Hf3Zr2SnO2 (C2)

Hf3Zr2SnO2 was derived from Zr3O (P6322) by making a 1 + 1 superlattice of Zr and Hf (0001) planes, then replacing 33.3% of the Zr by Sn in an ordered pattern.

Method
We optimised the atoms and lattice with plane-wave PBEsol in VASP, keeping the symmetry. We then ran SCAN (VASP) on the result. For comparison we relaxed it with the machine-learned potential MACE-MPA-0.

Computing times, on virtual CPUs of a shared server
Method | k-points | One run
PBEsol (VASP) | 7×8×8 | 3.3 min on 2 CPUs
SCAN (VASP) | 7×8×8 | 3.4 min on 8 CPUs
MACE-MPA-0 | n/a | under 1 s on 1 CPU
One run is the wall time to compute the 8-atom cell from scratch, at fixed geometry with those k-points, plus any analysis of its bands, orbitals and charges, which differs between methods.

The density of states is a broadened average over interpolated bands, and can be 20% or more from the value at the Fermi level itself.

Properties
Method | Formation energy (eV/atom) | Volume per atom (Å³) | Bulk modulus (GPa) | Density of states within 0.4 eV of E_F (states/eV per atom)
PBEsol | −1.432 | 17.34 | n/a | 0.60
MACE-MPA-0 | −1.408 | 17.85 | 141 | n/a
SCAN | n/a | n/a | n/a | 0.55

It has no band gap in PBEsol, and the states at the Fermi level are mainly Hf d and Zr d.

Stability
At 0 K, MACE-MPA-0 finds no imaginary vibration in a supercell of 64 atoms.

Structure
data_Hf3Zr2SnO2
_symmetry_space_group_name_H-M 'C2'
_symmetry_Int_Tables_number 5
_cell_length_a 9.728
_cell_length_b 5.546
_cell_length_c 5.156
_cell_angle_alpha 90
_cell_angle_beta 94.27
_cell_angle_gamma 90
loop_
_atom_site_label
_atom_site_fract_x
_atom_site_fract_y
_atom_site_fract_z
O1 0.191 0.474 0.7193
Hf1 0 0.3454 0.5
Sn1 0 0.7081 0
Zr1 0.3307 0.6801 0.0045
Hf2 0.3358 0.3192 0.4873